Computed properties of MgAuZn (Imma)

MgAuZn was built from MgIrZn (Imma) by replacing Ir by Au.

Method
Structure relaxed by r2SCAN in our DFT code. Relaxed separately: PBEsol (our DFT code).

Computing times, on virtual CPUs of a shared Intel Xeon server
Method | k-points | One run
r2SCAN (our DFT code) | 10×10×10 | 2.7 min on 1 CPU
PBEsol (our DFT code) | 10×10×10 | 1.7 min on 1 CPU
SCAN+rVV10 (VASP) | 10×10×10 | not given
rSCAN (VASP) | 10×10×10 | not given
HSE06 (our DFT code) | 8×8×8 | 2.4 min on 8 CPUs
One run is the wall time to compute the 6-atom cell from scratch, at fixed geometry with those k-points, plus any analysis of its bands, orbitals and charges, which differs between methods.

The plasma energy is the unscreened one, from the bands' slopes on the Fermi surface, which was sampled on a fine grid of its own, and not on the k-mesh. It is not the plasmon's energy, which is shifted by transitions between bands. Among metals that have been measured, Drude fits to optical data mostly come within 10% of such values for simple and noble metals. They are up to about 40% lower for transition metals and their compounds, and lower still for strongly correlated ones. The mean over directions is a root mean square. Spin-orbit coupling can matter with Au: in tests on metals with 5d elements, it lowered the plasma energy by 5% typically and 17% at most. The product ρλ of resistivity and mean free path follows from the Fermi surface alone, which was sampled on a fine grid of its own, and not on the k-mesh. It assumes one mean free path λ for all electrons, and gives neither ρ nor λ by itself. The smaller it is, the less resistivity a thin film's or wire's surfaces add. As a guide to real films it is rough: among metals that have been measured, fits to resistivity against thickness match it for some, and are larger for most, at times tenfold. The mean over directions is a harmonic one. Spin-orbit coupling can matter with Au: in tests on W and Pt, it raised ρλ by 10 to 25%.

Properties
Property | Method and value
Formation energy (eV/atom) | r2SCAN gives −0.375, PBEsol gives −0.378
Volume per atom (Å³) | r2SCAN gives 17.21, PBEsol gives 17.01
Drude plasma energy (mean over directions), in eV | r2SCAN gives 6.42, PBEsol gives 6.35
Resistivity times mean free path, ρλ (mean over directions), in 10⁻¹⁶ Ω m² | r2SCAN gives 13.2, PBEsol gives 13.0

It has no band gap in r2SCAN. It has none in HSE06 either.

Stability
At 0 K, PBEsol finds an imaginary vibration in a supercell of 384 atoms, which may only come from too few k-points.

Structure
The crystal is orthorhombic (Imma). Its primitive cell in POSCAR format:
MgAuZn
1.0
-2.5495 2.745 3.6883
2.5495 -2.745 3.6883
2.5495 2.745 -3.6883
Mg Zn Au
2 2 2
Direct
0.3747 0.6247 0.75
0.6253 0.3753 0.25
0 0.5 0
0 0 0.5
0.5 0 0.5
0 0 0